Relaxed structures: Ti6CSe2

In Ti6CSe2, every Ti atom was replaced by V, Cr or Sn. Each began in the structure of Ti6CSe2, and the atoms and the lattice relaxed within its symmetry.

Ti6CSe2 (C2/m), relaxed in PBEsol (VASP):
{"group": "C2/m", "cell": {"a": 10.047, "b": 3.278, "c": 7.887, "beta": 90.61}, "sites": [["C", "2a", 0, 0, 0], ["Se", "4i", 0.2498, 0.5, 0.7494], ["Ti", "4i", 0.0464, 0, 0.7392], ["Ti", "4i", 0.1307, 0.5, 0.0454], ["Ti", "4i", 0.1386, 0.5, 0.4465]]}

Ti6CSe2 (C2/m), relaxed in TM (VASP):
{"group": "C2/m", "cell": {"a": 10.12, "b": 3.287, "c": 7.929, "beta": 90.55}, "sites": [["C", "2a", 0, 0, 0], ["Se", "4i", 0.2491, 0.5, 0.7503], ["Ti", "4i", 0.046, 0, 0.7384], ["Ti", "4i", 0.1311, 0.5, 0.0452], ["Ti", "4i", 0.1395, 0.5, 0.4465]]}

V6CSe2 (C2/m), relaxed in r2SCAN (VASP):
{"group": "C2/m", "cell": {"a": 10.577, "b": 3.135, "c": 7.108, "beta": 91.87}, "sites": [["C", "2a", 0, 0, 0], ["Se", "4i", 0.2315, 0.5, 0.7531], ["V", "4i", 0.0303, 0, 0.7151], ["V", "4i", 0.1176, 0.5, 0.0522], ["V", "4i", 0.131, 0.5, 0.4261]]}

Cr6CSe2 (C2/m), relaxed in r2SCAN (VASP):
{"group": "C2/m", "cell": {"a": 11.003, "b": 3.088, "c": 6.583, "beta": 93.57}, "sites": [["C", "2a", 0, 0, 0], ["Cr", "4i", 0.0184, 0, 0.7006], ["Cr", "4i", 0.1069, 0.5, 0.0517], ["Cr", "4i", 0.1144, 0.5, 0.4247], ["Se", "4i", 0.2359, 0.5, 0.7541]]}

Sn6CSe2 (C2/m), relaxed in r2SCAN (VASP):
{"group": "C2/m", "cell": {"a": 11.72, "b": 3.636, "c": 10.62, "beta": 94.1}, "sites": [["C", "2a", 0, 0, 0], ["Se", "4i", 0.1551, 0.5, 0.7479], ["Sn", "4i", 0.0212, 0, 0.2357], ["Sn", "4i", 0.1383, 0.5, 0.0285], ["Sn", "4i", 0.1423, 0.5, 0.4848]]}

Sn6CSe2 (C2/m), relaxed in TM (VASP):
{"group": "C2/m", "cell": {"a": 11.366, "b": 3.544, "c": 10.468, "beta": 94.9}, "sites": [["C", "2a", 0, 0, 0], ["Se", "4i", 0.175, 0.5, 0.752], ["Sn", "4i", 0.013, 0, 0.2428], ["Sn", "4i", 0.1374, 0.5, 0.4856], ["Sn", "4i", 0.1406, 0.5, 0.0384]]}

Cr6CSe2 (C2/m), held on the lattice of Ti6CSe2, spin-polarized, relaxed in PBEsol (VASP) (doubtful):
{"group": "C2/m", "cell": {"a": 10.047, "b": 3.278, "c": 7.887, "beta": 90.61}, "sites": [["C", "2a", 0, 0, 0], ["Cr", "4i", 0.036, 0, 0.7437], ["Cr", "4i", 0.0943, 0.5, 0.4673], ["Cr", "4i", 0.1201, 0.5, 0.0334], ["Se", "4i", 0.2453, 0.5, 0.7588]]}
